Relaxed structures: CsO3Br

In CsO3Br, every Br atom was replaced by Cl or I. Each began in the structure of CsO3Br, and the atoms and the lattice relaxed within its symmetry.

CsO3Br (R3m), relaxed in HSE06 (VASP) (doubtful: two programs disagree under PBEsol):
{"group": "R3m", "cell": {"a": 6.566, "c": 8.499}, "sites": [["Br", "3a", 0, 0, 0.4658], ["Cs", "3a", 0, 0, 0.9936], ["O", "9b", 0.0681, 0.5341, 0.0532]]}

CsO3Br (R3m), relaxed in LDA (SIESTA):
{"group": "R3m", "cell": {"a": 6.163, "c": 7.753}, "sites": [["Br", "3a", 0, 0, 0.4719], ["Cs", "3a", 0, 0, 0.0062], ["O", "9b", 0.0449, 0.5225, 0.0469]]}

CsO3Cl (R3m), relaxed in HSE06 (VASP):
{"group": "R3m", "cell": {"a": 6.447, "c": 8.604}, "sites": [["Cl", "3a", 0, 0, 0.456], ["Cs", "3a", 0, 0, 0.9882], ["O", "9b", 0.0888, 0.5444, 0.0582]]}

CsO3Cl (R3m), relaxed in LDA (SIESTA):
{"group": "R3m", "cell": {"a": 6.081, "c": 7.721}, "sites": [["Cl", "3a", 0, 0, 0.4614], ["Cs", "3a", 0, 0, 0.0005], ["O", "9b", 0.0677, 0.5339, 0.0523]]}

CsO3I (R3m), relaxed in LDA (SIESTA):
{"group": "R3m", "cell": {"a": 6.268, "c": 7.688}, "sites": [["Cs", "3a", 0, 0, 0.0097], ["I", "3a", 0, 0, 0.491], ["O", "9b", 0.0283, 0.5141, 0.0394]]}

CsO3Cl (R3m), held on the lattice of CsO3Br, relaxed in HSE06 (VASP):
{"group": "R3m", "cell": {"a": 6.566, "c": 8.483}, "sites": [["Cl", "3a", 0, 0, 0.4567], ["Cs", "3a", 0, 0, 0.988], ["O", "9b", 0.0931, 0.5465, 0.0581]]}

CsO3Cl (R3m), held on the lattice of CsO3Br, relaxed in PBEsol (VASP):
{"group": "R3m", "cell": {"a": 6.431, "c": 8.214}, "sites": [["Cl", "3a", 0, 0, 0.4583], ["Cs", "3a", 0, 0, 0.9938], ["O", "9b", 0.0837, 0.5419, 0.0556]]}

CsO3Cl (R3m), held on the lattice of CsO3Br, relaxed in r2SCAN (VASP):
{"group": "R3m", "cell": {"a": 6.509, "c": 8.207}, "sites": [["Cl", "3a", 0, 0, 0.4581], ["Cs", "3a", 0, 0, 0.9934], ["O", "9b", 0.0882, 0.5441, 0.0558]]}

CsO3Cl (R3m), held on the lattice of CsO3Br, relaxed in LDA (SIESTA):
{"group": "R3m", "cell": {"a": 6.163, "c": 7.75}, "sites": [["Cl", "3a", 0, 0, 0.4613], ["Cs", "3a", 0, 0, 0.9994], ["O", "9b", 0.071, 0.5355, 0.0527]]}
